Relaxed structures: VTa2NbC4

In VTa2NbC4, one Nb atom in 4 was replaced by Cr, Mo or W. All runs used one cell of 32 atoms, in which the atoms and the lattice relaxed.

VTa2NbC4 (R-3m), relaxed in PBEsol (our DFT code):
{"group": "R-3m", "cell": {"a": 3.1, "c": 30.128}, "sites": [["C", "6c", 0, 0, 0.1285], ["C", "6c", 0, 0, 0.3771], ["Nb", "3a", 0, 0, 0], ["Ta", "6c", 0, 0, 0.247], ["V", "3b", 0, 0, 0.5]]}

VTa2NbC4 (R-3m), relaxed in SG4 (VASP):
{"group": "R-3m", "cell": {"a": 3.099, "c": 30.112}, "sites": [["C", "6c", 0, 0, 0.1285], ["C", "6c", 0, 0, 0.377], ["Nb", "3a", 0, 0, 0], ["Ta", "6c", 0, 0, 0.247], ["V", "3b", 0, 0, 0.5]]}

VTa2NbC4 (R-3m), relaxed in r2SCAN+rVV10 (our DFT code):
{"group": "R-3m", "cell": {"a": 3.113, "c": 30.275}, "sites": [["C", "6c", 0, 0, 0.1282], ["C", "6c", 0, 0, 0.3773], ["Nb", "3a", 0, 0, 0], ["Ta", "6c", 0, 0, 0.247], ["V", "3b", 0, 0, 0.5]]}

VTa2NbC4 (R-3m), relaxed in HSE06 (our DFT code):
{"group": "R-3m", "cell": {"a": 3.102, "c": 30.161}, "sites": [["C", "6c", 0, 0, 0.1285], ["C", "6c", 0, 0, 0.3772], ["Nb", "3a", 0, 0, 0], ["Ta", "6c", 0, 0, 0.2469], ["V", "3b", 0, 0, 0.5]]}

VTa2NbC4 (R-3m), relaxed in HISS (our DFT code):
{"group": "R-3m", "cell": {"a": 3.091, "c": 30.051}, "sites": [["C", "6c", 0, 0, 0.1286], ["C", "6c", 0, 0, 0.3772], ["Nb", "3a", 0, 0, 0], ["Ta", "6c", 0, 0, 0.2468], ["V", "3b", 0, 0, 0.5]]}

Cr substituting for Nb in VTa2NbC4 (R-3m), 1 in 4, spin-polarized, relaxed in r2SCAN (our DFT code):
{"group": "R-3m", "cell": {"a": 6.225, "c": 30.222}, "sites": [["C", "6c", 0, 0, 0.1279], ["C", "6c", 0, 0, 0.377], ["C", "18h", 0.0015, 0.5007, 0.8725], ["C", "18h", 0.0049, 0.5025, 0.6238], ["Cr", "3a", 0, 0, 0], ["Nb", "9e", 0, 0.5, 0], ["Ta", "6c", 0, 0, 0.246], ["Ta", "18h", 0.0008, 0.5004, 0.7525], ["V", "3b", 0, 0, 0.5], ["V", "9d", 0, 0.5, 0.5]]}

Cr substituting for Nb in VTa2NbC4 (R-3m), 1 in 4, spin-polarized, relaxed in PBEsol (our DFT code):
{"group": "R-3m", "cell": {"a": 6.174, "c": 29.982}, "sites": [["C", "6c", 0, 0, 0.1283], ["C", "6c", 0, 0, 0.3768], ["C", "18h", 0.0005, 0.5002, 0.8718], ["C", "18h", 0.0062, 0.5031, 0.6241], ["Cr", "3a", 0, 0, 0], ["Nb", "9e", 0, 0.5, 0], ["Ta", "6c", 0, 0, 0.2467], ["Ta", "18h", 0.0014, 0.5007, 0.7524], ["V", "3b", 0, 0, 0.5], ["V", "9d", 0, 0.5, 0.5]]}

Cr substituting for Nb in VTa2NbC4 (R-3m), 1 in 4, spin-polarized, relaxed in r2SCAN+rVV10 (our DFT code) (doubtful):
{"group": "R-3m", "cell": {"a": 6.213, "c": 30.151}, "sites": [["C", "6c", 0, 0, 0.128], ["C", "6c", 0, 0, 0.377], ["C", "18h", 0.0008, 0.5004, 0.8724], ["C", "18h", 0.0049, 0.5025, 0.6237], ["Cr", "3a", 0, 0, 0], ["Nb", "9e", 0, 0.5, 0], ["Ta", "6c", 0, 0, 0.246], ["Ta", "18h", 0.0009, 0.5004, 0.7525], ["V", "3b", 0, 0, 0.5], ["V", "9d", 0, 0.5, 0.5]]}

Mo substituting for Nb in VTa2NbC4 (R-3m), 1 in 4, relaxed in r2SCAN (our DFT code):
{"group": "R-3m", "cell": {"a": 6.227, "c": 30.255}, "sites": [["C", "6c", 0, 0, 0.1279], ["C", "6c", 0, 0, 0.377], ["C", "18h", 0, 0.5, 0.377], ["C", "18h", 0.0004, 0.5002, 0.128], ["Mo", "3a", 0, 0, 0], ["Nb", "9e", 0, 0.5, 0], ["Ta", "6c", 0, 0, 0.2465], ["Ta", "18h", 0.001, 0.5005, 0.7526], ["V", "3b", 0, 0, 0.5], ["V", "9d", 0, 0.5, 0.5]]}

Mo substituting for Nb in VTa2NbC4 (R-3m), 1 in 4, relaxed in PBEsol (our DFT code):
{"group": "R-3m", "cell": {"a": 6.19, "c": 30.059}, "sites": [["C", "6c", 0, 0, 0.1283], ["C", "6c", 0, 0, 0.3769], ["C", "18h", 0.0002, 0.5001, 0.1283], ["C", "18h", 0.0008, 0.5004, 0.6232], ["Mo", "3a", 0, 0, 0], ["Nb", "9e", 0, 0.5, 0], ["Ta", "6c", 0, 0, 0.2467], ["Ta", "18h", 0.0006, 0.5003, 0.7527], ["V", "3b", 0, 0, 0.5], ["V", "9d", 0, 0.5, 0.5]]}

Mo substituting for Nb in VTa2NbC4 (R-3m), 1 in 4, relaxed in r2SCAN+rVV10 (our DFT code):
{"group": "R-3m", "cell": {"a": 6.216, "c": 30.203}, "sites": [["C", "6c", 0, 0, 0.128], ["C", "6c", 0, 0, 0.377], ["C", "18h", 0, 0.5, 0.623], ["C", "18h", 0.0004, 0.5002, 0.128], ["Mo", "3a", 0, 0, 0], ["Nb", "9e", 0, 0.5, 0], ["Ta", "6c", 0, 0, 0.2465], ["Ta", "18h", 0.0009, 0.5005, 0.7526], ["V", "3b", 0, 0, 0.5], ["V", "9d", 0, 0.5, 0.5]]}

Mo substituting for Nb in VTa2NbC4 (R-3m), 1 in 4, relaxed in HSE06 (our DFT code):
{"group": "R-3m", "cell": {"a": 6.195, "c": 30.081}, "sites": [["C", "6c", 0, 0, 0.1283], ["C", "6c", 0, 0, 0.3769], ["C", "18h", 0.0006, 0.5003, 0.3769], ["C", "18h", 0.001, 0.5005, 0.1284], ["Mo", "3a", 0, 0, 0], ["Nb", "9e", 0, 0.5, 0], ["Ta", "6c", 0, 0, 0.2463], ["Ta", "18h", 0.0013, 0.5006, 0.7525], ["V", "3b", 0, 0, 0.5], ["V", "9d", 0, 0.5, 0.5]]}

Mo substituting for Nb in VTa2NbC4 (R-3m), 1 in 4, relaxed in HISS (our DFT code):
{"group": "R-3m", "cell": {"a": 6.174, "c": 29.969}, "sites": [["C", "6c", 0, 0, 0.1283], ["C", "6c", 0, 0, 0.3769], ["C", "18h", 0.0017, 0.5008, 0.377], ["C", "18h", 0.0019, 0.501, 0.1284], ["Mo", "3a", 0, 0, 0], ["Nb", "9e", 0, 0.5, 0], ["Ta", "6c", 0, 0, 0.2458], ["Ta", "18h", 0.0018, 0.5009, 0.7524], ["V", "3b", 0, 0, 0.5], ["V", "9d", 0, 0.5, 0.5]]}

W substituting for Nb in VTa2NbC4 (R-3m), 1 in 4, relaxed in r2SCAN (our DFT code):
{"group": "R-3m", "cell": {"a": 6.227, "c": 30.24}, "sites": [["C", "6c", 0, 0, 0.128], ["C", "6c", 0, 0, 0.3771], ["C", "18h", 0.0004, 0.5002, 0.8721], ["C", "18h", 0.0031, 0.5016, 0.6233], ["Nb", "9e", 0, 0.5, 0], ["Ta", "6c", 0, 0, 0.2471], ["Ta", "18h", 0, 0.5, 0.2471], ["V", "3b", 0, 0, 0.5], ["V", "9d", 0, 0.5, 0.5], ["W", "3a", 0, 0, 0]]}

W substituting for Nb in VTa2NbC4 (R-3m), 1 in 4, relaxed in PBEsol (our DFT code):
{"group": "R-3m", "cell": {"a": 6.191, "c": 30.052}, "sites": [["C", "6c", 0, 0, 0.1284], ["C", "6c", 0, 0, 0.377], ["C", "18h", 0.0005, 0.5003, 0.8717], ["C", "18h", 0.0032, 0.5016, 0.6234], ["Nb", "9e", 0, 0.5, 0], ["Ta", "6c", 0, 0, 0.2472], ["Ta", "18h", 0.0002, 0.5001, 0.247], ["V", "3b", 0, 0, 0.5], ["V", "9d", 0, 0.5, 0.5], ["W", "3a", 0, 0, 0]]}

W substituting for Nb in VTa2NbC4 (R-3m), 1 in 4, relaxed in SG4 (VASP):
{"group": "R-3m", "cell": {"a": 6.19, "c": 30.039}, "sites": [["C", "6c", 0, 0, 0.1284], ["C", "6c", 0, 0, 0.3769], ["C", "18h", 0.0005, 0.5002, 0.8716], ["C", "18h", 0.003, 0.5015, 0.6235], ["Nb", "9e", 0, 0.5, 0], ["Ta", "6c", 0, 0, 0.2473], ["Ta", "18h", 0.0002, 0.5001, 0.2471], ["V", "3b", 0, 0, 0.5], ["V", "9d", 0, 0.5, 0.5], ["W", "3a", 0, 0, 0]]}

W substituting for Nb in VTa2NbC4 (R-3m), 1 in 4, relaxed in r2SCAN+rVV10 (our DFT code):
{"group": "R-3m", "cell": {"a": 6.216, "c": 30.188}, "sites": [["C", "6c", 0, 0, 0.128], ["C", "6c", 0, 0, 0.3771], ["C", "18h", 0.0005, 0.5002, 0.872], ["C", "18h", 0.0031, 0.5015, 0.6233], ["Nb", "9e", 0, 0.5, 0], ["Ta", "6c", 0, 0, 0.2471], ["Ta", "18h", 0, 0.5, 0.2471], ["V", "3b", 0, 0, 0.5], ["V", "9d", 0, 0.5, 0.5], ["W", "3a", 0, 0, 0]]}

W substituting for Nb in VTa2NbC4 (R-3m), 1 in 4, relaxed in HSE06 (our DFT code):
{"group": "R-3m", "cell": {"a": 6.196, "c": 30.072}, "sites": [["C", "6c", 0, 0, 0.1284], ["C", "6c", 0, 0, 0.377], ["C", "18h", 0.0002, 0.5001, 0.8717], ["C", "18h", 0.0025, 0.5012, 0.6234], ["Nb", "9e", 0, 0.5, 0], ["Ta", "6c", 0, 0, 0.247], ["Ta", "18h", 0.0001, 0.5, 0.7529], ["V", "3b", 0, 0, 0.5], ["V", "9d", 0, 0.5, 0.5], ["W", "3a", 0, 0, 0]]}

W substituting for Nb in VTa2NbC4 (R-3m), 1 in 4, relaxed in HISS (our DFT code):
{"group": "R-3m", "cell": {"a": 6.174, "c": 29.96}, "sites": [["C", "6c", 0, 0, 0.1284], ["C", "6c", 0, 0, 0.3771], ["C", "18h", 0, 0.5, 0.8716], ["C", "18h", 0.0023, 0.5011, 0.6233], ["Nb", "9e", 0, 0.5, 0], ["Ta", "6c", 0, 0, 0.2468], ["Ta", "18h", 0.0003, 0.5001, 0.753], ["V", "3b", 0, 0, 0.5], ["V", "9d", 0, 0.5, 0.5], ["W", "3a", 0, 0, 0]]}
